Relaxed structures: Sc2IrInO8

One point defect at a time was put into Sc2IrInO8: O vacancy (next to 1 In, 1 Ir and 1 Sc); In-on-Sc antisite. The perfect cell has 24 atoms. Its lattice was held, and the atoms relaxed.

Sc2IrInO8 (Cmmm), relaxed in r2SCAN:
{"group": "Cmmm", "cell": {"a": 6.635, "b": 6.752, "c": 6.464}, "sites": [["In", "2b", 0, 0.5, 0], ["Ir", "2c", 0, 0.5, 0.5], ["O", "4g", 0.1908, 0, 0], ["O", "4h", 0.2204, 0, 0.5], ["O", "8n", 0, 0.3085, 0.2812], ["Sc", "4k", 0, 0, 0.2417]]}

Sc2IrInO8 (Cmmm), relaxed in PBEsol:
{"group": "Cmmm", "cell": {"a": 6.609, "b": 6.742, "c": 6.448}, "sites": [["In", "2b", 0, 0.5, 0], ["Ir", "2c", 0, 0.5, 0.5], ["O", "4g", 0.1902, 0, 0], ["O", "4h", 0.2176, 0, 0.5], ["O", "8n", 0, 0.3079, 0.2824], ["Sc", "4k", 0, 0, 0.243]]}

A neutral O vacancy (next to 1 In, 1 Ir and 1 Sc) in Sc2IrInO8 (Cmmm), 24-atom cell, relaxed in r2SCAN:
23
Lattice="6.6347 0 0 0 -6.7525 0 -3.3173 3.3762 -6.464" pbc="T T T"
In 3.317 0.033 -6.353
O -1.244 0.06 -6.397
O 1.244 0.06 -6.397
Sc 3.317 -3.38 -4.945
Sc 0 -0.291 -4.856
O 0 -2.258 -4.759
O 3.317 -1.325 -4.636
O 3.317 1.336 -4.649
O 1.802 -3.472 -3.313
O 4.833 -3.472 -3.313
Ir 3.317 0.023 -3.259
O -1.4 0.063 -3.267
O 1.4 0.063 -3.267
Ir 0 -3.285 -3.081
O 3.317 -5.384 -1.856
O 3.317 -1.319 -1.879
O 0 -2.051 -1.724
O 0 -4.569 -1.636
Sc 0 0.132 -1.603
Sc 3.317 -3.352 -1.496
In 3.317 0.064 -0.173
O 1.286 -0.071 -0.034
O 5.348 -0.071 -0.034

A neutral O vacancy (next to 1 In, 1 Ir and 1 Sc) in Sc2IrInO8 (Cmmm), 24-atom cell, relaxed in PBEsol:
23
Lattice="6.6086 0 0 0 -6.7419 0 -3.3043 3.371 -6.4478" pbc="T T T"
O -1.233 0.061 -6.378
O 1.233 0.061 -6.378
In 3.304 0.047 -6.346
Sc 3.304 -3.367 -4.922
Sc 0 -0.297 -4.837
O 0 -2.263 -4.742
O 3.304 -1.315 -4.623
O 3.304 1.345 -4.629
O 1.817 -3.448 -3.291
O 4.791 -3.448 -3.291
Ir 3.304 0.027 -3.253
O -1.386 0.062 -3.26
O 1.386 0.062 -3.26
Ir 0 -3.301 -3.085
O 3.304 -5.374 -1.858
O 3.304 -1.319 -1.884
O 0 -2.051 -1.727
O 0 -4.571 -1.642
Sc 0 0.115 -1.605
Sc 3.304 -3.344 -1.498
In 3.304 0.058 -0.173
O 1.275 -0.075 -0.032
O 5.334 -0.075 -0.032

A neutral In-on-Sc antisite in Sc2IrInO8 (Cmmm), 24-atom cell, relaxed in r2SCAN:
24
Lattice="6.6347 0 0 0 -6.7525 0 -3.3173 3.3762 -6.464" pbc="T T T"
O -1.265 0 -6.452
O 1.265 0 -6.452
Sc 0 0 -4.895
In 3.317 -3.376 -4.843
O 3.317 -1.263 -4.672
O 3.317 1.263 -4.672
O 0 -2.087 -4.637
O 0 2.087 -4.637
Ir 0 -3.376 -3.23
O 1.858 -3.376 -3.185
O 4.777 -3.376 -3.185
O -1.459 0 -3.235
O 1.459 0 -3.235
Ir 3.317 0 -3.234
O 3.317 -5.456 -1.832
O 0 -4.672 -1.821
O 0 -2.081 -1.821
O 3.317 -1.297 -1.832
Sc 0 0 -1.584
Sc 3.317 -3.376 -1.541
In 0 -3.376 -0.021
O 1.29 0 -0.042
In 3.317 0 -0.005
O 5.344 0 -0.042

A neutral In-on-Sc antisite in Sc2IrInO8 (Cmmm), 24-atom cell, relaxed in PBEsol:
24
Lattice="6.6086 0 0 0 -6.7419 0 -3.3043 3.371 -6.4478" pbc="T T T"
O -1.256 0 -6.434
O 1.256 0 -6.434
Sc 0 0 -4.875
In 3.304 -3.371 -4.825
O 3.304 -1.258 -4.659
O 3.304 1.258 -4.659
O 0 -2.08 -4.617
O 0 2.08 -4.617
Ir 0 -3.371 -3.22
O 1.864 -3.371 -3.167
O 4.745 -3.371 -3.167
O -1.436 0 -3.227
O 1.436 0 -3.227
Ir 3.304 0 -3.226
O 3.304 -5.442 -1.835
O 0 -4.669 -1.822
O 0 -2.073 -1.822
O 3.304 -1.3 -1.835
Sc 0 0 -1.594
Sc 3.304 -3.371 -1.54
In 0 -3.371 -0.024
O 1.282 0 -0.047
In 3.304 0 -0.004
O 5.327 0 -0.047
